Cubic MoGa6 from first principles

This crystal was built from MoZn6 (Fm-3m) by replacing Zn by Ga.

We optimised the atoms and lattice with plane-wave PBEsol in VASP, keeping the symmetry. For comparison we relaxed it with the hybrid HSE06 (VASP), the machine-learned potential PET-OMat-S and LDA (GPAW).

Computing times, on virtual CPUs of a shared Intel Xeon server
Method | k-points | One run
PBEsol (VASP) | 8×8×8 | not given
LDA (GPAW) | 8×8×8 | 42 s on 2 CPUs
r2SCAN (GPAW) | 8×8×8 | 90 s on 4 CPUs
SCAN+rVV10 (VASP) | 8×8×8 | not given
HSE06 (VASP) | 6×6×6 | not given
PET-OMat-S | n/a | under 1 s on 1 CPU
PBEsol+DMFT (w2dynamics) | 14×14×14 | not given
One run is the wall time to compute the 7-atom cell from scratch, at fixed geometry with those k-points, plus any analysis of its bands, orbitals and charges, which differs between methods. HSE06 (VASP) takes its exact exchange from every second k-point along each axis. DMFT's k-points and times are for primitive cells, which can have fewer atoms, and one run covers its bands and all the iterations of its loop.

A machine-learned potential finds that this structure, once disturbed, distorts and gains at least 64 meV per atom. HSE06 tends to make a metal's bands too wide and its moments too large, so a GGA is often nearer to measurement. The density of states is a broadened average over interpolated bands, and can be 20% or more from the value at the Fermi level itself.

{"space_group": "Fm-3m (No. 225)", "abc_angstrom": [7.765, 7.765, 7.765], "angles": [90, 90, 90], "sites": [["Ga", "24d", 0, 0.25, 0.25], ["Mo", "4a", 0, 0, 0]]}

At 0 K, PBEsol finds it unstable against strain. In PBEsol it is unstable against its elements.

Method | Formation energy (eV/atom) | Volume per atom (Å³) | Density of states at E_F (states/eV per atom)
PBEsol | 0.053 | 16.72 | 0.84
HSE06 | 0.098 | 16.92 | 0.67
PET-OMat-S | 0.020 | 17.20 | n/a
LDA | 0.041 | 16.36 | 0.83

It has no band gap in PBEsol, and the states at the Fermi level are mainly Mo d and Ga p. It has none in HSE06 either. The hybrid HSE12 in the program VASP has no result, as it failed a test of convergence. Dynamical mean-field theory (PBEsol+DMFT in w2dynamics; U = 3.2 eV and J = 0.53 eV on Mo d) describes the paramagnet at 600 K. Such results depend on U and J. The paramagnet is a Fermi liquid. It has a mass enhancement of 1.1 and no large unscreened d moment.